Relaxed structures: CaCl2

In CaCl2, every Ca atom was replaced by Zn or Cd. Each began in the structure of CaCl2, and the atoms and the lattice relaxed within its symmetry.

CaCl2 (Pnnm), relaxed in LAK (VASP):
{"group": "Pnnm", "cell": {"a": 6.169, "b": 6.48, "c": 4.142}, "sites": [["Ca", "2a", 0, 0, 0], ["Cl", "4g", 0.2369, 0.1604, 0.5]]}

ZnCl2 (Pnnm), unstable to distortion according to a learned potential, relaxed in LAK (VASP):
{"group": "Pnnm", "cell": {"a": 5.777, "b": 6.215, "c": 3.569}, "sites": [["Cl", "4g", 0.2272, 0.1555, 0.5], ["Zn", "2a", 0, 0, 0]]}

ZnCl2 (Pnnm), unstable to distortion according to a learned potential, relaxed in LDA (SIESTA):
{"group": "Pnnm", "cell": {"a": 5.512, "b": 5.966, "c": 3.52}, "sites": [["Cl", "4g", 0.2434, 0.1505, 0.5], ["Zn", "2a", 0, 0, 0]]}

CdCl2 (Pnnm), relaxed in LAK (VASP):
{"group": "Pnnm", "cell": {"a": 6.025, "b": 6.408, "c": 3.97}, "sites": [["Cd", "2a", 0, 0, 0], ["Cl", "4g", 0.2409, 0.156, 0.5]]}

CdCl2 (Pnnm), held on the lattice of CaCl2, relaxed in LAK (VASP):
{"group": "Pnnm", "cell": {"a": 6.168, "b": 6.48, "c": 4.142}, "sites": [["Cd", "2a", 0, 0, 0], ["Cl", "4g", 0.2137, 0.1765, 0.5]]}
